Crystal record: Mn3Ni4Ge4 (Immm)

The starting structure is that of Hf3Ni4Ge4 (Immm), with Hf replaced by Mn.

VASP relaxed the atoms and the lattice in PBE, with PBE PAW potentials (Mn_pv, Ni_pv, Ge_d), a 520 eV cutoff, Gaussian smearing of 0.1 eV and 7×7×7 k-points along the computed cell's own vectors. The spins are collinear and spin–orbit coupling is left out, so no moment has an orbital part. An atom's moment is the part within a sphere round it, so the atoms' moments needn't add up to the cell's. In a test, such moments on V to Ni lay typically 0.2 to 0.4 μB from measured ordered moments. In a test, a search of spin orders like the one below ended with antiparallel spins for three in four known antiferromagnets, and with parallel ones for seven in eight ferromagnets.

Computing times, on virtual CPUs of a shared server
Method | k-points | Work | Runs | Total CPU time
PBE (VASP) | 7×7×7 | 1 cell of 11 atoms, relaxed | 7 | 10 h
A total includes any relaxation, mostly from another method's geometry, and further runs for band edges, spin states, other properties or references, whose cells and meshes can differ.

The PBE formation energy is against the pure elements, each relaxed by the same method, and has no fitted corrections. In a test on known compounds, such values lay typically 0.05 eV per atom from measured enthalpies, and over 0.18 in one case of ten. It doesn't show whether the crystal is stable against other compounds.

The crystal is orthorhombic, Immm (No. 71), with a = 3.720 Å, b = 6.673 Å, c = 12.145 Å. These and the sites are of the conventional cell, and the computed one has 11 atoms.

Element | Site | Position | Spin moment in PBE (μB)
Mn | 4j | 1/2, 0, 0.1204 | 3.28
Mn | 2c | 0, 0, 1/2 | 3.50
Ni | 8l | 0, 0.3006, 0.1786 | 0.06
Ge | 4i | 0, 0, 0.2824 | −0.07
Ge | 4g | 0, 0.1966, 0 | −0.12

Property | Method and value
Net spin moment of the 11-atom cell | PBE gives 9.96 μB
Formation energy | PBE gives −0.162 eV/atom
Volume | PBE gives 13.71 Å³ per atom

In PBE the state given has parallel spins, and no gap or one of under 0.1 eV. Its spins started with sizes of 4 μB on Mn and 1.5 μB on Ni. The crystal was first relaxed from a start with parallel spins, and two other patterns of signs were then tried at that geometry. The first state is the one given. The nearest other had antiparallel spins that cancel, and lay 47 meV per atom of Mn above it. An order that wasn't tried may lie lower. The relaxation kept the symmetry of the atoms and their starting spins. Any distortions of under 0.02 Å were then averaged out.